Relaxed structures: Rb2N2O3Se2S

Biaxial strain was applied to Rb2N2O3Se2S in the (001) plane. Positive strain is tensile. Indices refer to the conventional cell of the ordered crystal (Pm). The atoms and the rest of the lattice relaxed, so that the only stress is the imposed one.

Rb2N2O3Se2S (Pm), -0.8% biaxial strain in the (001) plane, relaxed in PBEsol (VASP):
{"group": "Pm", "cell": {"a": 5.619, "b": 6.21, "c": 6.764, "beta": 95.87}, "sites": [["N", "1a", 0.9563, 0, 0.964], ["N", "1b", 0.0272, 0.5, 0.4761], ["O", "1a", 0.0721, 0, 0.8164], ["O", "1a", 0.7327, 0, 0.9473], ["O", "1b", 0.9365, 0.5, 0.3007], ["Rb", "1a", 0.6464, 0, 0.5094], ["Rb", "1b", 0.3458, 0.5, 0.041], ["S", "1b", 0.3315, 0.5, 0.5369], ["Se", "1a", 0.1231, 0, 0.2225], ["Se", "1b", 0.8284, 0.5, 0.6856]]}

Rb2N2O3Se2S (Pm), +0.8% biaxial strain in the (001) plane, relaxed in PBEsol (VASP):
{"group": "Pm", "cell": {"a": 5.71, "b": 6.31, "c": 6.726, "beta": 96.22}, "sites": [["N", "1a", 0.9579, 0, 0.9669], ["N", "1b", 0.0273, 0.5, 0.4743], ["O", "1a", 0.07, 0, 0.8179], ["O", "1a", 0.7378, 0, 0.9507], ["O", "1b", 0.9383, 0.5, 0.2972], ["Rb", "1a", 0.6519, 0, 0.5085], ["Rb", "1b", 0.336, 0.5, 0.0399], ["S", "1b", 0.3262, 0.5, 0.5353], ["Se", "1a", 0.125, 0, 0.2267], ["Se", "1b", 0.8296, 0.5, 0.6825]]}

Rb2N2O3Se2S (Pm), +1.6% biaxial strain in the (001) plane, relaxed in PBEsol (VASP):
{"group": "Pm", "cell": {"a": 5.755, "b": 6.36, "c": 6.709, "beta": 96.56}, "sites": [["N", "1a", 0.9603, 0, 0.9688], ["N", "1b", 0.0253, 0.5, 0.4729], ["O", "1a", 0.0708, 0, 0.8195], ["O", "1a", 0.7419, 0, 0.9524], ["O", "1b", 0.9366, 0.5, 0.2949], ["Rb", "1a", 0.657, 0, 0.5073], ["Rb", "1b", 0.33, 0.5, 0.0396], ["S", "1b", 0.3216, 0.5, 0.5344], ["Se", "1a", 0.1277, 0, 0.2297], ["Se", "1b", 0.8286, 0.5, 0.6805]]}

Rb2N2O3Se2S (Pm), +1.6% biaxial strain in the (001) plane, other dimensions held, relaxed in PBEsol (VASP):
{"group": "Pm", "cell": {"a": 5.756, "b": 6.36, "c": 6.746, "beta": 96.15}, "sites": [["N", "1a", 0.9608, 0, 0.9676], ["N", "1b", 0.0262, 0.5, 0.4741], ["O", "1a", 0.0722, 0, 0.8191], ["O", "1a", 0.7425, 0, 0.9516], ["O", "1b", 0.9385, 0.5, 0.2974], ["Rb", "1a", 0.6556, 0, 0.5088], ["Rb", "1b", 0.3272, 0.5, 0.039], ["S", "1b", 0.3222, 0.5, 0.5347], ["Se", "1a", 0.1264, 0, 0.227], ["Se", "1b", 0.8283, 0.5, 0.6807]]}
